Relaxed structures: WCoPt2

In WCoPt2, the spins of the Co atoms were started parallel, alternating in sign from one plane of Co to the next, or absent. Indices refer to the conventional cell of the ordered crystal (I4/mmm). On the tetragonal axes of the simpler crystal in which Co and W aren't told apart, (001) is of the type {001}, (110) is of the type {100} and (101) is of the type {111}. The atoms, the lattice and the sizes of the moments relaxed in each state.

WCoPt2 (I4/mmm), spins ferromagnetic, relaxed in PBEsol (VASP):
{"group": "I4/mmm", "cell": {"a": 3.769, "c": 7.788}, "sites": [["Co", "2b", 0, 0, 0.5], ["Pt", "4d", 0, 0.5, 0.25], ["W", "2a", 0, 0, 0]]}

WCoPt2 (I4/mmm), spins alternating (001) planes, relaxed in PBEsol (VASP):
{"group": "I4/mmm", "cell": {"a": 3.765, "c": 7.795}, "sites": [["Co", "2b", 0, 0, 0.5], ["Pt", "4d", 0, 0.5, 0.25], ["W", "2a", 0, 0, 0]]}

WCoPt2 (started in I4/mmm), spins alternating (110) planes, relaxed in PBEsol (VASP):
{"group": "Fmmm", "cell": {"a": 5.332, "b": 5.334, "c": 7.784}, "sites": [["Co", "4b", 0, 0, 0.5], ["Pt", "8f", 0.25, 0.25, 0.25], ["W", "4a", 0, 0, 0]]}

WCoPt2 (started in I4/mmm), spins alternating (101) planes, relaxed in PBEsol (VASP):
{"group": "C2/m", "cell": {"a": 8.654, "b": 3.769, "c": 3.766, "beta": 115.71}, "sites": [["Co", "2d", 0, 0.5, 0.5], ["Pt", "4i", 0.2499, 0, 0.7494], ["W", "2a", 0, 0, 0]]}

WCoPt2 (I4/mmm), no spin, relaxed in PBEsol (VASP):
{"group": "I4/mmm", "cell": {"a": 3.766, "c": 7.789}, "sites": [["Co", "2b", 0, 0, 0.5], ["Pt", "4d", 0, 0.5, 0.25], ["W", "2a", 0, 0, 0]]}
